Relaxed structures: PbSeS

In PbSeS, every Pb atom was replaced by Si, Ge or Sn. Each began in the structure of PbSeS, and the atoms and the lattice relaxed within its symmetry.

PbSeS (P2/m), relaxed in r2SCAN (VASP):
{"group": "P2/m", "cell": {"a": 5.546, "b": 4.479, "c": 7.241, "beta": 94.16}, "sites": [["Pb", "1a", 0, 0, 0], ["Pb", "1h", 0.5, 0.5, 0.5], ["S", "2m", 0.1402, 0, 0.4124], ["Se", "2n", 0.3349, 0.5, 0.8879]]}

PbSeS (P2/m), relaxed in PBEsol (VASP):
{"group": "P2/m", "cell": {"a": 5.5, "b": 4.407, "c": 7.17, "beta": 95.1}, "sites": [["Pb", "1a", 0, 0, 0], ["Pb", "1h", 0.5, 0.5, 0.5], ["S", "2m", 0.1395, 0, 0.4114], ["Se", "2n", 0.3321, 0.5, 0.8849]]}

SiSeS (P2/m), unstable to distortion according to a learned potential, relaxed in r2SCAN (VASP):
{"group": "P2/m", "cell": {"a": 5.585, "b": 3.393, "c": 6.077, "beta": 92.97}, "sites": [["S", "2m", 0.2756, 0, 0.3502], ["Se", "2n", 0.2328, 0.5, 0.8495], ["Si", "1a", 0, 0, 0], ["Si", "1h", 0.5, 0.5, 0.5]]}

SiSeS (P2/m), unstable to distortion according to a learned potential, relaxed in PBEsol (VASP):
{"group": "P2/m", "cell": {"a": 5.484, "b": 3.428, "c": 5.901, "beta": 93.44}, "sites": [["S", "2m", 0.2656, 0, 0.3489], ["Se", "2n", 0.2403, 0.5, 0.8482], ["Si", "1a", 0, 0, 0], ["Si", "1h", 0.5, 0.5, 0.5]]}

GeSeS (P2/m), unstable to distortion according to a learned potential, relaxed in r2SCAN (VASP):
{"group": "P2/m", "cell": {"a": 5.247, "b": 4.016, "c": 6.747, "beta": 94.15}, "sites": [["Ge", "1a", 0, 0, 0], ["Ge", "1h", 0.5, 0.5, 0.5], ["S", "2m", 0.1454, 0, 0.4022], ["Se", "2n", 0.3272, 0.5, 0.8777]]}

GeSeS (P2/m), unstable to distortion according to a learned potential, relaxed in PBEsol (VASP):
{"group": "P2/m", "cell": {"a": 5.16, "b": 3.907, "c": 6.707, "beta": 95.15}, "sites": [["Ge", "1a", 0, 0, 0], ["Ge", "1h", 0.5, 0.5, 0.5], ["S", "2m", 0.1423, 0, 0.3961], ["Se", "2n", 0.3246, 0.5, 0.8705]]}

SnSeS (P2/m), unstable to distortion according to a learned potential, relaxed in r2SCAN (VASP):
{"group": "P2/m", "cell": {"a": 4.93, "b": 4.103, "c": 7.619, "beta": 92.81}, "sites": [["S", "2m", 0.1551, 0, 0.5947], ["Se", "2n", 0.3604, 0.5, 0.1717], ["Sn", "1a", 0, 0, 0], ["Sn", "1h", 0.5, 0.5, 0.5]]}

SnSeS (P2/m), unstable to distortion according to a learned potential, relaxed in PBEsol (VASP):
{"group": "P2/m", "cell": {"a": 4.83, "b": 4.052, "c": 7.556, "beta": 91.13}, "sites": [["S", "2m", 0.1489, 0, 0.5996], ["Se", "2n", 0.3693, 0.5, 0.1657], ["Sn", "1a", 0, 0, 0], ["Sn", "1h", 0.5, 0.5, 0.5]]}

GeSeS (P2/m), held on the lattice of PbSeS, relaxed in r2SCAN (VASP):
{"group": "P2/m", "cell": {"a": 5.55, "b": 4.483, "c": 7.234, "beta": 94.15}, "sites": [["Ge", "1a", 0, 0, 0], ["Ge", "1h", 0.5, 0.5, 0.5], ["S", "2m", 0.1467, 0, 0.4173], ["Se", "2n", 0.3263, 0.5, 0.8928]]}

GeSeS (P2/m), held on the lattice of PbSeS, relaxed in PBEsol (VASP):
{"group": "P2/m", "cell": {"a": 5.506, "b": 4.412, "c": 7.162, "beta": 95.08}, "sites": [["Ge", "1a", 0, 0, 0], ["Ge", "1h", 0.5, 0.5, 0.5], ["S", "2m", 0.1471, 0, 0.4165], ["Se", "2n", 0.3228, 0.5, 0.8903]]}
